Relaxed structures: LaIrSi3

In LaIrSi3, every La atom was replaced by Na, Ca or Sc. Each began in the structure of LaIrSi3, and the atoms and the lattice relaxed within its symmetry.

LaIrSi3 (I4mm), relaxed in PBEsol (VASP):
{"group": "I4mm", "cell": {"a": 4.256, "c": 9.817}, "sites": [["Ir", "2a", 0, 0, 0.6535], ["La", "2a", 0, 0, 0.999], ["Si", "2a", 0, 0, 0.4122], ["Si", "4b", 0, 0.5, 0.2624]]}

NaIrSi3 (I4mm), relaxed in PBE (CP2K):
{"group": "I4mm", "cell": {"a": 4.058, "c": 10.381}, "sites": [["Ir", "2a", 0, 0, 0.6421], ["Na", "2a", 0, 0, 0.0148], ["Si", "2a", 0, 0, 0.4073], ["Si", "4b", 0, 0.5, 0.2626]]}

CaIrSi3 (I4mm), relaxed in PBEsol (VASP):
{"group": "I4mm", "cell": {"a": 4.171, "c": 9.849}, "sites": [["Ca", "2a", 0, 0, 0.0028], ["Ir", "2a", 0, 0, 0.6497], ["Si", "2a", 0, 0, 0.4122], ["Si", "4b", 0, 0.5, 0.2624]]}

ScIrSi3 (I4mm), held on the lattice of LaIrSi3, relaxed in PBEsol (VASP):
{"group": "I4mm", "cell": {"a": 4.256, "c": 9.817}, "sites": [["Ir", "2a", 0, 0, 0.6549], ["Sc", "2a", 0, 0, 0.9886], ["Si", "2a", 0, 0, 0.4175], ["Si", "4b", 0, 0.5, 0.2642]]}
